Trigonal Mn2Cd2SSe3 from first principles

Mn2Cd2SSe3 was modelled from Sn2Ge2SSe3 (R3m; itself made from GeSe by substitution) by replacing Ge by Cd, then replacing Sn by Mn.

Method
Our DFT code relaxed the cell in r2SCAN, with our DFT code's soft PAW datasets, plane waves to 500 eV, Gaussian smearing of 0.1 eV. A copy was also relaxed with PBEsol (our DFT code) and the machine-learned potential SevenNet-l3i5.

Computing times, on virtual CPUs of a shared AMD EPYC server
Method | k-points | One run
r2SCAN (our DFT code) | 11×11×11 | 2.1 min on 6 CPUs
r2SCAN (VASP) | 11×11×11 | not given
PBEsol (our DFT code) | 11×11×11 | 2.5 min on 2 CPUs
TASK (VASP) | 11×11×11 | not given
HSEsol (our DFT code) | 6×6×6 | 91 s on 12 CPUs
HSE06 (our DFT code) | 6×6×6 | 90 s on 12 CPUs
SevenNet-l3i5 | n/a | under 1 s on 1 CPU
One run is the wall time to compute the 8-atom cell from scratch, at fixed geometry with those k-points, plus any analysis of its bands, orbitals and charges, which differs between methods.

The formation energy's elemental references include antiferromagnetic fcc Mn and the S8 molecule. Bulk Mn2Cd2SSe3 was computed with parallel spins. At its relaxed geometry under PBEsol, the lower of two antiparallel starts ends about 95 meV per magnetic atom lower, so the moment, gap and stability given are not the ground state's.

Structure
The crystal is trigonal (R3m). Its primitive cell in extended XYZ format, in Å:
8
Lattice="1.9481 3.3741 0 1.9481 -3.3741 0 -1.9481 1.1247 -12.7522" pbc="T T T"
S 0 0 -4.63
Cd 1.948 -1.125 -6.231
Cd 0 0 -9.593
Se 1.948 -1.125 -1.65
Se 1.948 1.125 -7.904
Se 0 2.249 -11.301
Mn 0 0 -0.089
Mn 1.948 1.125 -3.235

Properties
Formation energy (eV/atom): r2SCAN gives −0.792, PBEsol gives −0.373, SevenNet-l3i5 gives −0.439
Spin moment per atom (μB): r2SCAN gives 1.25, PBEsol gives 1.18
Volume per atom (Å³): r2SCAN gives 20.95, PBEsol gives 19.83, SevenNet-l3i5 gives 21.33
Bulk modulus (GPa): SevenNet-l3i5 gives 62

It has no band gap in r2SCAN, and the states at the Fermi level are mainly Se p and Mn d. TASK in the program VASP disagrees on the band gap, giving 0.47 eV.

Stability
At 0 K, SevenNet-l3i5 finds no imaginary vibration in a supercell of 32 atoms.